Relaxed structures: Ru2CuAl3

Films of Ru2CuAl3 with (010) faces were cut to different thicknesses. Each has the bulk's composition, and bare surfaces. Indices refer to the conventional cell of the ordered crystal (Cmmm). On the cubic axes of the simpler crystal in which Cu and Ru aren't told apart, (010) is of the type {110}. The in-plane lattice was held at the bulk's, and all atoms relaxed.

Ru2CuAl3 (Cmmm), relaxed in BEEF-vdW (VASP):
{"group": "Cmmm", "cell": {"a": 4.171, "b": 12.658, "c": 3.074}, "sites": [["Al", "2c", 0, 0.5, 0.5], ["Al", "4j", 0, 0.1739, 0.5], ["Cu", "2a", 0, 0, 0], ["Ru", "4i", 0, 0.3411, 0]]}

The (010) surface of Ru2CuAl3 (Cmmm), 6.2 Å film, relaxed in r2SCAN (our DFT code):
6
Lattice="3.0505 0 0 0 4.1263 0 0 0 17.3217" pbc="T T F"
Al 1.525 2.063 6.424
Ru 0 0 6.714
Al 1.525 0 8.661
Cu 0 2.063 8.661
Ru 0 0 10.607
Al 1.525 2.063 10.897

The (010) surface of Ru2CuAl3 (Cmmm), 6.2 Å film, relaxed in PBEsol (our DFT code):
6
Lattice="3.0434 0 0 0 4.1196 0 0 0 17.3217" pbc="T T F"
Al 1.522 2.06 6.409
Ru 0 0 6.719
Al 1.522 0 8.661
Cu 0 2.06 8.661
Ru 0 0 10.602
Al 1.522 2.06 10.913

The (010) surface of Ru2CuAl3 (Cmmm), 6.2 Å film, relaxed in BEEF-vdW (VASP):
6
Lattice="3.0745 0 0 0 4.1713 0 0 0 17.3217" pbc="T T F"
Al 1.537 2.086 6.38
Ru 0 0 6.686
Al 1.537 0 8.661
Cu 0 2.086 8.661
Ru 0 0 10.635
Al 1.537 2.086 10.941

The (010) surface of Ru2CuAl3 (Cmmm), 12.5 Å film, relaxed in r2SCAN (our DFT code):
12
Lattice="3.0505 0 0 0 4.1263 0 0 0 23.562" pbc="T T F"
Al 1.525 2.063 6.398
Ru 0 0 6.718
Al 1.525 0 8.636
Cu 0 2.063 8.669
Ru 0 0 10.639
Al 1.525 2.063 10.829
Al 1.525 0 12.733
Ru 0 2.063 12.923
Cu 0 0 14.893
Al 1.525 2.063 14.926
Ru 0 2.063 16.844
Al 1.525 0 17.164

The (010) surface of Ru2CuAl3 (Cmmm), 12.5 Å film, relaxed in PBEsol (our DFT code):
12
Lattice="3.0434 0 0 0 4.1196 0 0 0 23.562" pbc="T T F"
Al 1.522 2.06 6.386
Ru 0 0 6.727
Al 1.522 0 8.643
Cu 0 2.06 8.67
Ru 0 0 10.642
Al 1.522 2.06 10.826
Al 1.522 0 12.736
Ru 0 2.06 12.92
Cu 0 0 14.892
Al 1.522 2.06 14.919
Ru 0 2.06 16.835
Al 1.522 0 17.176

The (010) surface of Ru2CuAl3 (Cmmm), 12.5 Å film, relaxed in BEEF-vdW (VASP):
12
Lattice="3.0745 0 0 0 4.1713 0 0 0 23.562" pbc="T T F"
Al 1.537 2.086 6.31
Ru 0 0 6.646
Al 1.537 0 8.593
Cu 0 2.086 8.631
Ru 0 0 10.622
Al 1.537 2.086 10.824
Al 1.537 0 12.738
Ru 0 2.086 12.94
Cu 0 0 14.931
Al 1.537 2.086 14.969
Ru 0 2.086 16.915
Al 1.537 0 17.252

The (010) surface of Ru2CuAl3 (Cmmm), 18.7 Å film, relaxed in r2SCAN (our DFT code):
18
Lattice="3.0505 0 0 0 4.1263 0 0 0 29.8022" pbc="T T F"
Al 1.525 2.063 6.399
Ru 0 0 6.716
Al 1.525 0 8.634
Cu 0 2.063 8.667
Ru 0 0 10.645
Al 1.525 2.063 10.818
Al 1.525 0 12.726
Ru 0 2.063 12.926
Cu 0 0 14.901
Al 1.525 2.063 14.901
Ru 0 2.063 16.877
Al 1.525 0 17.077
Al 1.525 2.063 18.984
Ru 0 0 19.157
Cu 0 2.063 21.136
Al 1.525 0 21.168
Ru 0 0 23.087
Al 1.525 2.063 23.403

The (010) surface of Ru2CuAl3 (Cmmm), 18.7 Å film, relaxed in PBEsol (our DFT code):
18
Lattice="3.0434 0 0 0 4.1196 0 0 0 29.8022" pbc="T T F"
Al 1.522 2.06 6.389
Ru 0 0 6.729
Al 1.522 0 8.644
Cu 0 2.06 8.671
Ru 0 0 10.65
Al 1.522 2.06 10.819
Al 1.522 0 12.732
Ru 0 2.06 12.925
Cu 0 0 14.901
Al 1.522 2.06 14.901
Ru 0 2.06 16.877
Al 1.522 0 17.071
Al 1.522 2.06 18.983
Ru 0 0 19.153
Cu 0 2.06 21.131
Al 1.522 0 21.158
Ru 0 0 23.073
Al 1.522 2.06 23.414

The (010) surface of Ru2CuAl3 (Cmmm), 18.7 Å film, relaxed in BEEF-vdW (VASP):
18
Lattice="3.0745 0 0 0 4.1713 0 0 0 29.8022" pbc="T T F"
Al 1.537 2.086 6.266
Ru 0 0 6.602
Al 1.537 0 8.549
Cu 0 2.086 8.586
Ru 0 0 10.583
Al 1.537 2.086 10.771
Al 1.537 0 12.688
Ru 0 2.086 12.898
Cu 0 0 14.901
Al 1.537 2.086 14.901
Ru 0 2.086 16.904
Al 1.537 0 17.114
Al 1.537 2.086 19.031
Ru 0 0 19.219
Cu 0 2.086 21.217
Al 1.537 0 21.254
Ru 0 0 23.2
Al 1.537 2.086 23.536
